Relaxed structures: VIr

In VIr, one Ir atom in 16 was replaced by Cu, Rh or Ag. All runs used one cell of 32 atoms, in which the atoms and the lattice relaxed.

VIr (P4/mmm), relaxed in r2SCAN+D3(BJ)-ATM:
{"group": "P4/mmm", "cell": {"a": 2.733, "c": 3.634}, "sites": [["Ir", "1d", 0.5, 0.5, 0.5], ["V", "1a", 0, 0, 0]]}

VIr (P4/mmm), relaxed in HSE03 (doubtful: the cell's symmetry or starting geometry may have kept it from a lower structure):
{"group": "P4/mmm", "cell": {"a": 2.724, "c": 3.631}, "sites": [["Ir", "1d", 0.5, 0.5, 0.5], ["V", "1a", 0, 0, 0]]}

Cu substituting for Ir in VIr (P4/mmm), 1 in 16, relaxed in r2SCAN (doubtful: the cell, or its vacuum, may be too small for this result):
{"group": "I4/mmm", "cell": {"a": 7.72, "c": 14.591}, "sites": [["Cu", "2b", 0, 0, 0.5], ["Ir", "2a", 0, 0, 0], ["Ir", "4c", 0, 0.5, 0], ["Ir", "4d", 0, 0.5, 0.25], ["Ir", "4e", 0, 0, 0.261], ["Ir", "8f", 0.25, 0.25, 0.25], ["Ir", "8h", 0.2462, 0.2462, 0.5], ["V", "16n", 0, 0.2422, 0.1264], ["V", "16n", 0, 0.2583, 0.3754]]}

Cu substituting for Ir in VIr (P4/mmm), 1 in 16, relaxed in PBEsol (doubtful: the cell, or its vacuum, may be too small for this result):
{"group": "I4/mmm", "cell": {"a": 7.661, "c": 14.592}, "sites": [["Cu", "2b", 0, 0, 0.5], ["Ir", "2a", 0, 0, 0], ["Ir", "4c", 0, 0.5, 0], ["Ir", "4d", 0, 0.5, 0.25], ["Ir", "4e", 0, 0, 0.2566], ["Ir", "8f", 0.25, 0.25, 0.25], ["Ir", "8h", 0.2462, 0.2462, 0.5], ["V", "16n", 0, 0.2453, 0.1259], ["V", "16n", 0, 0.2555, 0.3752]]}

Cu substituting for Ir in VIr (P4/mmm), 1 in 16, relaxed in r2SCAN+D3(BJ)-ATM (doubtful: the cell, or its vacuum, may be too small for this result):
{"group": "I4/mmm", "cell": {"a": 7.705, "c": 14.566}, "sites": [["Cu", "2b", 0, 0, 0.5], ["Ir", "2a", 0, 0, 0], ["Ir", "4c", 0, 0.5, 0], ["Ir", "4d", 0, 0.5, 0.25], ["Ir", "4e", 0, 0, 0.2606], ["Ir", "8f", 0.25, 0.25, 0.25], ["Ir", "8h", 0.2461, 0.2461, 0.5], ["V", "16n", 0, 0.2425, 0.1263], ["V", "16n", 0, 0.2579, 0.3754]]}

Cu substituting for Ir in VIr (P4/mmm), 1 in 16, relaxed in HSE06 (doubtful: the cells may differ in a second way, such as a distortion that only some of them made, so their differences needn't come from the stated change):
{"group": "I4/mmm", "cell": {"a": 7.713, "c": 14.474}, "sites": [["Cu", "2b", 0, 0, 0.5], ["Ir", "2a", 0, 0, 0], ["Ir", "4c", 0, 0.5, 0], ["Ir", "4d", 0, 0.5, 0.25], ["Ir", "4e", 0, 0, 0.2714], ["Ir", "8f", 0.25, 0.25, 0.25], ["Ir", "8h", 0.2464, 0.2464, 0.5], ["V", "16n", 0, 0.2336, 0.1273], ["V", "16n", 0, 0.2651, 0.3759]]}

Cu substituting for Ir in VIr (P4/mmm), 1 in 16, relaxed in HSE03 (doubtful: the cells may differ in a second way, such as a distortion that only some of them made, so their differences needn't come from the stated change):
{"group": "I4/mmm", "cell": {"a": 7.708, "c": 14.509}, "sites": [["Cu", "2b", 0, 0, 0.5], ["Ir", "2a", 0, 0, 0], ["Ir", "4c", 0, 0.5, 0], ["Ir", "4d", 0, 0.5, 0.25], ["Ir", "4e", 0, 0, 0.27], ["Ir", "8f", 0.25, 0.25, 0.25], ["Ir", "8h", 0.2465, 0.2465, 0.5], ["V", "16n", 0, 0.235, 0.1272], ["V", "16n", 0, 0.2642, 0.3758]]}

Rh substituting for Ir in VIr (P4/mmm), 1 in 16, relaxed in r2SCAN (doubtful: the cell, or its vacuum, may be too small for this result):
{"group": "I4/mmm", "cell": {"a": 7.743, "c": 14.549}, "sites": [["Ir", "2a", 0, 0, 0], ["Ir", "4c", 0, 0.5, 0], ["Ir", "4d", 0, 0.5, 0.25], ["Ir", "4e", 0, 0, 0.2565], ["Ir", "8f", 0.25, 0.25, 0.25], ["Ir", "8h", 0.2492, 0.2492, 0.5], ["Rh", "2b", 0, 0, 0.5], ["V", "16n", 0, 0.2453, 0.1256], ["V", "16n", 0, 0.255, 0.3755]]}

Rh substituting for Ir in VIr (P4/mmm), 1 in 16, relaxed in PBEsol (doubtful: the cell, or its vacuum, may be too small for this result):
{"group": "I4/mmm", "cell": {"a": 7.686, "c": 14.553}, "sites": [["Ir", "2a", 0, 0, 0], ["Ir", "4c", 0, 0.5, 0], ["Ir", "4d", 0, 0.5, 0.25], ["Ir", "4e", 0, 0, 0.2528], ["Ir", "8f", 0.25, 0.25, 0.25], ["Ir", "8h", 0.2493, 0.2493, 0.5], ["Rh", "2b", 0, 0, 0.5], ["V", "16n", 0, 0.2482, 0.1253], ["V", "16n", 0, 0.252, 0.3754]]}

Rh substituting for Ir in VIr (P4/mmm), 1 in 16, relaxed in r2SCAN+D3(BJ)-ATM (doubtful: the cell, or its vacuum, may be too small for this result):
{"group": "I4/mmm", "cell": {"a": 7.73, "c": 14.523}, "sites": [["Ir", "2a", 0, 0, 0], ["Ir", "4c", 0, 0.5, 0], ["Ir", "4d", 0, 0.5, 0.25], ["Ir", "4e", 0, 0, 0.2559], ["Ir", "8f", 0.25, 0.25, 0.25], ["Ir", "8h", 0.2492, 0.2492, 0.5], ["Rh", "2b", 0, 0, 0.5], ["V", "16n", 0, 0.2458, 0.1256], ["V", "16n", 0, 0.2545, 0.3755]]}

Rh substituting for Ir in VIr (P4/mmm), 1 in 16, relaxed in HSE06 (doubtful: the cells may differ in a second way, such as a distortion that only some of them made, so their differences needn't come from the stated change):
{"group": "I4/mmm", "cell": {"a": 7.741, "c": 14.414}, "sites": [["Ir", "2a", 0, 0, 0], ["Ir", "4c", 0, 0.5, 0], ["Ir", "4d", 0, 0.5, 0.25], ["Ir", "4e", 0, 0, 0.2709], ["Ir", "8f", 0.25, 0.25, 0.25], ["Ir", "8h", 0.2478, 0.2478, 0.5], ["Rh", "2b", 0, 0, 0.5], ["V", "16n", 0, 0.2331, 0.1267], ["V", "16n", 0, 0.2662, 0.3763]]}

Rh substituting for Ir in VIr (P4/mmm), 1 in 16, relaxed in HSE03 (doubtful: the cells may differ in a second way, such as a distortion that only some of them made, so their differences needn't come from the stated change):
{"group": "I4/mmm", "cell": {"a": 7.734, "c": 14.449}, "sites": [["Ir", "2a", 0, 0, 0], ["Ir", "4c", 0, 0.5, 0], ["Ir", "4d", 0, 0.5, 0.25], ["Ir", "4e", 0, 0, 0.2691], ["Ir", "8f", 0.25, 0.25, 0.25], ["Ir", "8h", 0.2481, 0.2481, 0.5], ["Rh", "2b", 0, 0, 0.5], ["V", "16n", 0, 0.235, 0.1266], ["V", "16n", 0, 0.2648, 0.3762]]}

Ag substituting for Ir in VIr (P4/mmm), 1 in 16, relaxed in r2SCAN (doubtful: the cell, or its vacuum, may be too small for this result):
{"group": "I4/mmm", "cell": {"a": 7.753, "c": 14.617}, "sites": [["Ag", "2b", 0, 0, 0.5], ["Ir", "2a", 0, 0, 0], ["Ir", "4c", 0, 0.5, 0], ["Ir", "4d", 0, 0.5, 0.25], ["Ir", "4e", 0, 0, 0.2633], ["Ir", "8f", 0.25, 0.25, 0.25], ["Ir", "8h", 0.2498, 0.2498, 0.5], ["V", "16n", 0, 0.2394, 0.1266], ["V", "16n", 0, 0.264, 0.374]]}

Ag substituting for Ir in VIr (P4/mmm), 1 in 16, relaxed in PBEsol (doubtful: the cell, or its vacuum, may be too small for this result):
{"group": "I4/mmm", "cell": {"a": 7.695, "c": 14.609}, "sites": [["Ag", "2b", 0, 0, 0.5], ["Ir", "2a", 0, 0, 0], ["Ir", "4c", 0, 0.5, 0], ["Ir", "4d", 0, 0.5, 0.25], ["Ir", "4e", 0, 0, 0.2595], ["Ir", "8f", 0.25, 0.25, 0.25], ["Ir", "8h", 0.2497, 0.2497, 0.5], ["V", "16n", 0, 0.2421, 0.1261], ["V", "16n", 0, 0.2619, 0.3737]]}

Ag substituting for Ir in VIr (P4/mmm), 1 in 16, relaxed in r2SCAN+D3(BJ)-ATM (doubtful: the cell, or its vacuum, may be too small for this result):
{"group": "I4/mmm", "cell": {"a": 7.738, "c": 14.59}, "sites": [["Ag", "2b", 0, 0, 0.5], ["Ir", "2a", 0, 0, 0], ["Ir", "4c", 0, 0.5, 0], ["Ir", "4d", 0, 0.5, 0.25], ["Ir", "4e", 0, 0, 0.2631], ["Ir", "8f", 0.25, 0.25, 0.25], ["Ir", "8h", 0.2497, 0.2497, 0.5], ["V", "16n", 0, 0.2396, 0.1265], ["V", "16n", 0, 0.2638, 0.374]]}

Ag substituting for Ir in VIr (P4/mmm), 1 in 16, relaxed in HSE06 (doubtful: the cells may differ in a second way, such as a distortion that only some of them made, so their differences needn't come from the stated change):
{"group": "I4/mmm", "cell": {"a": 7.734, "c": 14.518}, "sites": [["Ag", "2b", 0, 0, 0.5], ["Ir", "2a", 0, 0, 0], ["Ir", "4c", 0, 0.5, 0], ["Ir", "4d", 0, 0.5, 0.25], ["Ir", "4e", 0, 0, 0.2706], ["Ir", "8f", 0.25, 0.25, 0.25], ["Ir", "8h", 0.2497, 0.2497, 0.5], ["V", "16n", 0, 0.233, 0.1272], ["V", "16n", 0, 0.2679, 0.3746]]}

Ag substituting for Ir in VIr (P4/mmm), 1 in 16, relaxed in HSE03 (doubtful: the cells may differ in a second way, such as a distortion that only some of them made, so their differences needn't come from the stated change):
{"group": "I4/mmm", "cell": {"a": 7.732, "c": 14.547}, "sites": [["Ag", "2b", 0, 0, 0.5], ["Ir", "2a", 0, 0, 0], ["Ir", "4c", 0, 0.5, 0], ["Ir", "4d", 0, 0.5, 0.25], ["Ir", "4e", 0, 0, 0.2696], ["Ir", "8f", 0.25, 0.25, 0.25], ["Ir", "8h", 0.2498, 0.2498, 0.5], ["V", "16n", 0, 0.2341, 0.1271], ["V", "16n", 0, 0.2674, 0.3745]]}
